Relaxed structures: Ir3Zn

In Ir3Zn, every Zn atom was replaced by Li or Ga. Each began in the structure of Ir3Zn, and the atoms and the lattice relaxed within its symmetry.

Ir3Zn (P4/mmm), relaxed in PBEsol (our DFT code):
{"group": "P4/mmm", "cell": {"a": 2.721, "c": 7.497}, "sites": [["Ir", "1a", 0, 0, 0], ["Ir", "2h", 0.5, 0.5, 0.248], ["Zn", "1b", 0, 0, 0.5]]}

Ir3Zn (P4/mmm), relaxed in vdW-DF-cx (VASP):
{"group": "P4/mmm", "cell": {"a": 2.732, "c": 7.525}, "sites": [["Ir", "1a", 0, 0, 0], ["Ir", "2h", 0.5, 0.5, 0.2484], ["Zn", "1b", 0, 0, 0.5]]}

Ir3Li (P4/mmm), relaxed in PBEsol (our DFT code) (doubtful: two programs disagree under PBEsol):
{"group": "P4/mmm", "cell": {"a": 2.699, "c": 7.414}, "sites": [["Ir", "1a", 0, 0, 0], ["Ir", "2h", 0.5, 0.5, 0.2509], ["Li", "1b", 0, 0, 0.5]]}

Ir3Li (P4/mmm), relaxed in vdW-DF-cx (VASP):
{"group": "P4/mmm", "cell": {"a": 2.706, "c": 7.542}, "sites": [["Ir", "1a", 0, 0, 0], ["Ir", "2h", 0.5, 0.5, 0.2485], ["Li", "1b", 0, 0, 0.5]]}

Ir3Ga (P4/mmm), relaxed in PBEsol (our DFT code):
{"group": "P4/mmm", "cell": {"a": 2.745, "c": 7.434}, "sites": [["Ga", "1b", 0, 0, 0.5], ["Ir", "1a", 0, 0, 0], ["Ir", "2h", 0.5, 0.5, 0.2523]]}

Ir3Ga (P4/mmm), relaxed in vdW-DF-cx (VASP):
{"group": "P4/mmm", "cell": {"a": 2.756, "c": 7.442}, "sites": [["Ga", "1b", 0, 0, 0.5], ["Ir", "1a", 0, 0, 0], ["Ir", "2h", 0.5, 0.5, 0.2534]]}

Ir3Li (P4/mmm), held on the lattice of Ir3Zn, relaxed in r2SCAN (our DFT code):
{"group": "P4/mmm", "cell": {"a": 2.732, "c": 7.523}, "sites": [["Ir", "1a", 0, 0, 0], ["Ir", "2h", 0.5, 0.5, 0.2465], ["Li", "1b", 0, 0, 0.5]]}

Ir3Li (P4/mmm), held on the lattice of Ir3Zn, relaxed in PBEsol (our DFT code):
{"group": "P4/mmm", "cell": {"a": 2.721, "c": 7.497}, "sites": [["Ir", "1a", 0, 0, 0], ["Ir", "2h", 0.5, 0.5, 0.2469], ["Li", "1b", 0, 0, 0.5]]}

Ir3Li (P4/mmm), held on the lattice of Ir3Zn, relaxed in vdW-DF-cx (VASP):
{"group": "P4/mmm", "cell": {"a": 2.732, "c": 7.525}, "sites": [["Ir", "1a", 0, 0, 0], ["Ir", "2h", 0.5, 0.5, 0.2473], ["Li", "1b", 0, 0, 0.5]]}
